Computed properties of Sn3Cd4SeTe6 (C2/m)

This crystal was built from Sn3Ge4SeTe6 (C2/m; itself made from GeTe by substitution) by replacing Ge by Cd.

Method
r2SCAN: meta-GGA DFT (VASP), gave the structure
PBEsol: plane-wave DFT (VASP), relaxed for itself
PET-OMat-S: machine-learned potential, relaxed for itself

Computing times, on virtual CPUs of a shared Intel Xeon server
Method | k-points | One run
r2SCAN (VASP) | 6×6×3 | not given
r2SCAN (GPAW) | 6×6×3 | 25 min on 8 CPUs
PBEsol (VASP) | 6×6×3 | not given
HSE06 (VASP) | 3×3×2 | not given
PET-OMat-S | n/a | under 1 s on 1 CPU
One run is the wall time to compute the 14-atom cell from scratch, at fixed geometry with those k-points, plus any analysis of its bands, orbitals and charges, which differs between methods.

The density of states is a broadened average over interpolated bands, and can be 20% or more from the value at the Fermi level itself.

Structure
The crystal is monoclinic (C2/m). Its primitive cell in extended XYZ format, in Å:
14
Lattice="6.8986 -3.0721 0.0414 6.8986 3.0721 0.0414 -1.3222 0 9.5918" pbc="T T T"
Cd 11.078 0 5.609
Cd 1.397 0 4.066
Cd 9.564 0 1.38
Cd 2.911 0 8.294
Se 6.899 0 0.041
Sn 6.87 0 6.967
Sn 5.605 0 2.707
Sn 0 0 0
Te 12.413 0 2.878
Te 2.801 0 1.363
Te 9.674 0 8.312
Te 0.062 0 6.796
Te 4.099 0 5.519
Te 8.376 0 4.156

Properties
Formation energy (eV/atom): r2SCAN gives −0.366, PBEsol gives −0.302, PET-OMat-S gives −0.311
Volume per atom (Å³): r2SCAN gives 29.06, PBEsol gives 27.93, PET-OMat-S gives 29.81
Bulk modulus (GPa): PET-OMat-S gives 40
Density of states within 0.4 eV of E_F (states/eV per atom): r2SCAN gives 0.17, PBEsol gives 0.20

It has no band gap in r2SCAN, and the states at the Fermi level are mainly Te p and Sn s.

Stability
At 0 K, PET-OMat-S finds it unstable, with imaginary vibration at the zone centre (down to 62i cm⁻¹).